Relaxed structures: Ba4PdP2

In Ba4PdP2, one Pd atom in 4 was replaced by Co, Cu or Ir. All runs used one cell of 28 atoms, in which the atoms and the lattice relaxed.

Ba4PdP2 (I-42d), relaxed in r2SCAN:
{"group": "I-42d", "cell": {"a": 9.793, "c": 9.806}, "sites": [["Ba", "16e", 0.0692, 0.6825, 0.9361], ["P", "8d", 0.1269, 0.75, 0.625], ["Pd", "4a", 0, 0, 0]]}

Ba4PdP2 (I-42d), relaxed in PBEsol:
{"group": "I-42d", "cell": {"a": 9.615, "c": 9.621}, "sites": [["Ba", "16e", 0.0702, 0.6814, 0.9381], ["P", "8d", 0.1254, 0.75, 0.625], ["Pd", "4a", 0, 0, 0]]}

Ba4PdP2 (I-42d), relaxed in r2SCAN+rVV10:
{"group": "I-42d", "cell": {"a": 9.719, "c": 9.718}, "sites": [["Ba", "16e", 0.0706, 0.681, 0.9382], ["P", "8d", 0.1267, 0.75, 0.625], ["Pd", "4a", 0, 0, 0]]}

Co substituting for Pd in Ba4PdP2 (I-42d), 1 in 4, spin-polarized, relaxed in r2SCAN:
{"group": "P-4", "cell": {"a": 9.779, "c": 9.881}, "sites": [["Ba", "4h", 0.0674, 0.8151, 0.3118], ["Ba", "4h", 0.069, 0.6836, 0.9343], ["Ba", "4h", 0.1733, 0.424, 0.5637], ["Ba", "4h", 0.3139, 0.4301, 0.1812], ["Co", "1d", 0.5, 0.5, 0.5], ["P", "4h", 0.1304, 0.7468, 0.6217], ["P", "4h", 0.2501, 0.3733, 0.8723], ["Pd", "1a", 0, 0, 0], ["Pd", "2g", 0, 0.5, 0.2485]]}

Co substituting for Pd in Ba4PdP2 (I-42d), 1 in 4, spin-polarized, relaxed in PBEsol (doubtful):
{"group": "P-4", "cell": {"a": 9.591, "c": 9.646}, "sites": [["Ba", "4h", 0.0686, 0.6816, 0.937], ["Ba", "4h", 0.0713, 0.8182, 0.3124], ["Ba", "4h", 0.1844, 0.4304, 0.5593], ["Ba", "4h", 0.3165, 0.428, 0.185], ["Co", "1d", 0.5, 0.5, 0.5], ["P", "4h", 0.1243, 0.7499, 0.6251], ["P", "4h", 0.2515, 0.3759, 0.8728], ["Pd", "1a", 0, 0, 0], ["Pd", "2g", 0, 0.5, 0.2479]]}

Co substituting for Pd in Ba4PdP2 (I-42d), 1 in 4, spin-polarized, relaxed in r2SCAN+rVV10:
{"group": "P-4", "cell": {"a": 9.703, "c": 9.797}, "sites": [["Ba", "4h", 0.0692, 0.8169, 0.31], ["Ba", "4h", 0.0711, 0.6819, 0.9363], ["Ba", "4h", 0.1725, 0.4233, 0.5616], ["Ba", "4h", 0.3147, 0.429, 0.1832], ["Co", "1d", 0.5, 0.5, 0.5], ["P", "4h", 0.1303, 0.7471, 0.6217], ["P", "4h", 0.2499, 0.3739, 0.8721], ["Pd", "1a", 0, 0, 0], ["Pd", "2g", 0, 0.5, 0.2484]]}

Cu substituting for Pd in Ba4PdP2 (I-42d), 1 in 4, relaxed in r2SCAN:
{"group": "P-4", "cell": {"a": 9.764, "c": 9.867}, "sites": [["Ba", "4h", 0.0674, 0.8156, 0.3122], ["Ba", "4h", 0.069, 0.6829, 0.9348], ["Ba", "4h", 0.1765, 0.4254, 0.5633], ["Ba", "4h", 0.3143, 0.4297, 0.1817], ["Cu", "1d", 0.5, 0.5, 0.5], ["P", "4h", 0.1284, 0.7467, 0.6222], ["P", "4h", 0.2509, 0.3738, 0.8722], ["Pd", "1a", 0, 0, 0], ["Pd", "2g", 0, 0.5, 0.249]]}

Cu substituting for Pd in Ba4PdP2 (I-42d), 1 in 4, relaxed in PBEsol:
{"group": "P-4", "cell": {"a": 9.585, "c": 9.677}, "sites": [["Ba", "4h", 0.0685, 0.8168, 0.3101], ["Ba", "4h", 0.0701, 0.6819, 0.9368], ["Ba", "4h", 0.1754, 0.4242, 0.5612], ["Ba", "4h", 0.3149, 0.4288, 0.1838], ["Cu", "1d", 0.5, 0.5, 0.5], ["P", "4h", 0.127, 0.7467, 0.6222], ["P", "4h", 0.251, 0.3756, 0.872], ["Pd", "1a", 0, 0, 0], ["Pd", "2g", 0, 0.5, 0.2491]]}

Cu substituting for Pd in Ba4PdP2 (I-42d), 1 in 4, relaxed in r2SCAN+rVV10:
{"group": "P-4", "cell": {"a": 9.691, "c": 9.783}, "sites": [["Ba", "4h", 0.069, 0.8172, 0.3103], ["Ba", "4h", 0.0703, 0.6817, 0.9367], ["Ba", "4h", 0.1754, 0.4243, 0.5612], ["Ba", "4h", 0.3153, 0.4283, 0.1835], ["Cu", "1d", 0.5, 0.5, 0.5], ["P", "4h", 0.1284, 0.747, 0.6223], ["P", "4h", 0.2509, 0.374, 0.8721], ["Pd", "1a", 0, 0, 0], ["Pd", "2g", 0, 0.5, 0.249]]}

Ir substituting for Pd in Ba4PdP2 (I-42d), 1 in 4, spin-polarized, relaxed in r2SCAN:
{"group": "P-4", "cell": {"a": 9.751, "c": 9.765}, "sites": [["Ba", "4h", 0.072, 0.6812, 0.939], ["Ba", "4h", 0.0729, 0.8183, 0.3141], ["Ba", "4h", 0.1937, 0.4366, 0.5619], ["Ba", "4h", 0.3216, 0.4318, 0.1938], ["Ir", "1d", 0.5, 0.5, 0.5], ["P", "4h", 0.1255, 0.7539, 0.6276], ["P", "4h", 0.2488, 0.3745, 0.8786], ["Pd", "1a", 0, 0, 0], ["Pd", "2g", 0, 0.5, 0.2495]]}

Ir substituting for Pd in Ba4PdP2 (I-42d), 1 in 4, spin-polarized, relaxed in PBEsol:
{"group": "P-4", "cell": {"a": 9.574, "c": 9.577}, "sites": [["Ba", "4h", 0.073, 0.8188, 0.312], ["Ba", "4h", 0.0731, 0.6805, 0.9412], ["Ba", "4h", 0.1919, 0.4351, 0.5608], ["Ba", "4h", 0.3229, 0.4312, 0.1964], ["Ir", "1d", 0.5, 0.5, 0.5], ["P", "4h", 0.1238, 0.7534, 0.6274], ["P", "4h", 0.2487, 0.3758, 0.8792], ["Pd", "1a", 0, 0, 0], ["Pd", "2g", 0, 0.5, 0.2495]]}

Ir substituting for Pd in Ba4PdP2 (I-42d), 1 in 4, spin-polarized, relaxed in r2SCAN+rVV10:
{"group": "P-4", "cell": {"a": 9.678, "c": 9.681}, "sites": [["Ba", "4h", 0.0735, 0.6798, 0.9408], ["Ba", "4h", 0.0739, 0.8194, 0.3124], ["Ba", "4h", 0.1918, 0.4348, 0.5607], ["Ba", "4h", 0.3232, 0.4307, 0.1959], ["Ir", "1d", 0.5, 0.5, 0.5], ["P", "4h", 0.1246, 0.7536, 0.6275], ["P", "4h", 0.2486, 0.3746, 0.879], ["Pd", "1a", 0, 0, 0], ["Pd", "2g", 0, 0.5, 0.2502]]}
